Relaxed structures: ZrTi2N3

In ZrTi2N3, one Zr atom in 5 was replaced by Nb, Mo or Hf. All runs used one cell of 30 atoms, in which the atoms and the lattice relaxed.

Nb substituting for Zr in ZrTi2N3 (C2/m), 1 in 5, relaxed in PBE (VASP):
{"group": "C2/m", "cell": {"a": 10.244, "b": 9.263, "c": 7.559, "beta": 119.34}, "sites": [["N", "2c", 0, 0, 0.5], ["N", "4h", 0, 0.3238, 0.5], ["N", "4i", 0.099, 0.5, 0.8998], ["N", "4i", 0.1981, 0, 0.2969], ["N", "8j", 0.0994, 0.1744, 0.8998], ["N", "8j", 0.2004, 0.3258, 0.3001], ["Nb", "2a", 0, 0, 0], ["Ti", "4g", 0, 0.326, 0], ["Ti", "8j", 0.0993, 0.1684, 0.3962], ["Ti", "8j", 0.2047, 0.3332, 0.8021], ["Zr", "4i", 0.0993, 0.5, 0.3998], ["Zr", "4i", 0.1989, 0, 0.802]]}

Mo substituting for Zr in ZrTi2N3 (C2/m), 1 in 5, relaxed in PBE (VASP):
{"group": "C2/m", "cell": {"a": 10.223, "b": 9.253, "c": 7.554, "beta": 119.38}, "sites": [["Mo", "2a", 0, 0, 0], ["N", "2c", 0, 0, 0.5], ["N", "4h", 0, 0.3235, 0.5], ["N", "4i", 0.0995, 0.5, 0.9003], ["N", "4i", 0.1975, 0, 0.2986], ["N", "8j", 0.0997, 0.1754, 0.8997], ["N", "8j", 0.2006, 0.3261, 0.2997], ["Ti", "4g", 0, 0.3241, 0], ["Ti", "8j", 0.0997, 0.1674, 0.3951], ["Ti", "8j", 0.2082, 0.3373, 0.8013], ["Zr", "4i", 0.0974, 0.5, 0.397], ["Zr", "4i", 0.198, 0, 0.8034]]}

Hf substituting for Zr in ZrTi2N3 (C2/m), 1 in 5, relaxed in PBE (VASP):
{"group": "C2/m", "cell": {"a": 10.265, "b": 9.288, "c": 7.581, "beta": 119.38}, "sites": [["Hf", "2a", 0, 0, 0], ["N", "2c", 0, 0, 0.5], ["N", "4h", 0, 0.3254, 0.5], ["N", "4i", 0.0999, 0.5, 0.8995], ["N", "4i", 0.1981, 0, 0.2967], ["N", "8j", 0.0989, 0.1724, 0.9015], ["N", "8j", 0.2, 0.3252, 0.3], ["Ti", "4g", 0, 0.3305, 0], ["Ti", "8j", 0.1003, 0.1707, 0.4005], ["Ti", "8j", 0.1987, 0.3289, 0.7993], ["Zr", "4i", 0.1007, 0.5, 0.401], ["Zr", "4i", 0.2003, 0, 0.7997]]}
